Relaxed structures: AlPO4

Films of AlPO4 with (100) faces were cut to different thicknesses. Each has the bulk's composition, and bare surfaces. The in-plane lattice was held at the bulk's, and all atoms relaxed.

The (100) surface of AlPO4 (I-4), 5.1 Å film, relaxed in PBEsol (GPAW):
12
Lattice="5.0204 0 0 0 7.4261 0 0 0 17.8617" pbc="T T F"
O 0.658 4.303 7.689
O 0.051 6.822 7.731
O 1.915 1.748 8.088
P 4.853 5.426 8.388
O 3.342 5.174 8.459
Al 0.615 0.662 8.808
Al 1.895 4.376 9.054
O 4.189 1.461 9.402
P 2.678 1.712 9.474
O 0.596 5.461 9.774
O 2.459 3.109 10.131
O 1.852 0.59 10.172

The (100) surface of AlPO4 (I-4), 7.6 Å film, relaxed in PBEsol (GPAW):
18
Lattice="5.0204 0 0 0 7.4261 0 0 0 20.3886" pbc="T T F"
O 4.288 6.675 6.803
O 0.443 4.335 7.245
P 4.574 5.555 7.706
Al 1.712 4.363 8.468
O 3.329 4.982 8.5
O 0.583 5.948 8.987
O 1.924 2.71 9.092
O 3.667 0.85 9.715
P 2.51 1.779 10.194
Al 0 7.216 10.194
O 1.354 0.85 10.673
O 3.096 2.71 11.297
O 4.437 5.948 11.402
Al 3.308 4.363 11.92
O 1.691 4.982 11.889
P 0.447 5.555 12.683
O 4.578 4.335 13.144
O 0.733 6.675 13.585

The (100) surface of AlPO4 (I-4), 10.1 Å film, relaxed in PBEsol (GPAW):
24
Lattice="5.0204 0 0 0 7.4261 0 0 0 22.9155" pbc="T T F"
O 4.508 6.794 6.818
O 0.507 4.365 7.193
P 4.649 5.592 7.648
O 3.336 5.053 8.309
Al 1.753 4.393 8.445
O 0.594 5.889 9.024
O 1.991 2.783 9.142
O 3.755 0.951 9.65
Al 0.043 7.253 10.119
P 2.561 1.786 10.184
O 1.427 0.808 10.598
O 3.039 2.602 11.411
O 4.492 6.315 11.505
O 1.083 4.521 12.318
P 4.969 5.499 12.732
Al 2.467 3.54 12.796
O 3.776 4.664 13.265
O 0.519 6.496 13.773
O 1.917 2.176 13.891
Al 0.757 0.68 14.47
O 4.195 1.34 14.607
P 2.882 1.878 15.267
O 2.003 0.652 15.722
O 3.022 3.081 16.098
